Tetragonal Ca4GeAs from first principles

Ca4GeAs was modelled from Ca4SnAs (P4/mmm) by replacing Sn by Ge.

Method
The DFT code relaxed the cell in r2SCAN, with the DFT code's soft PAW datasets, plane waves to 500 eV, Gaussian smearing of 0.1 eV. A copy was also relaxed with PBEsol.

Computing times, on virtual CPUs of a shared AMD EPYC server
Method | k-points | One run
r2SCAN | 7×7×5 | 30 s on 1 CPU
PBEsol | 7×7×5 | 21 s on 1 CPU
r2SCAN+D3(BJ) | 7×7×5 | 70 s on 1 CPU
HSE06 | 6×6×4 | 64 s on 2 CPUs
HISS | 6×6×4 | 63 s on 2 CPUs
One run is the wall time to compute the 6-atom cell from scratch, at fixed geometry with those k-points, plus any analysis of its bands, orbitals and charges, which differs between methods.

The plasma energy is the unscreened one, from the bands' slopes on the Fermi surface, which was sampled on a fine grid of its own, and not on the k-mesh. It is not the plasmon's energy, which is shifted by transitions between bands. Among metals that have been measured, Drude fits to optical data mostly come within 10% of such values for simple and noble metals. They are up to about 40% lower for transition metals and their compounds, and lower still for strongly correlated ones. The mean over directions is a root mean square. The resistivity is only the part that phonons cause in a perfect, ordered crystal, by the Boltzmann equation with harmonic phonons and no thermal expansion. In tests, half of 74 compounds measured 1.1 to 2 times r2SCAN's value, or 1.2 to 2.1 times PBEsol's, in part from their defects. A quarter measured more, carbides often several times as much, and a few about a third less than was computed. The mean over directions is the inverse of the mean conductivity, and is near a polycrystal's value.

Properties
Property | Method and value
Formation energy (eV/atom) | r2SCAN gives −0.926, PBEsol gives −0.798
Volume per atom (Å³) | r2SCAN gives 29.39, PBEsol gives 28.71
Resistivity from phonons at 300 K (mean over directions), in μΩ cm | r2SCAN gives 61.9, PBEsol gives 33.0
Drude plasma energy (mean over directions), in eV | r2SCAN gives 2.63, PBEsol gives 2.53

It has no band gap in r2SCAN, and the states at the Fermi level are mainly Ca d. It has none in HSE06 or HISS either.

Stability
At 0 K, r2SCAN finds no imaginary vibration in a supercell of 48 atoms.

Structure
The crystal is tetragonal (P4/mmm). Its primitive cell in extended XYZ format, in Å:
6
Lattice="5.0022 0 0 0 5.0022 0 0 0 7.048" pbc="T T T"
Ca 0 2.501 1.745
Ca 0 2.501 5.303
Ca 2.501 0 1.745
Ca 2.501 0 5.303
As 2.501 2.501 3.524
Ge 0 0 0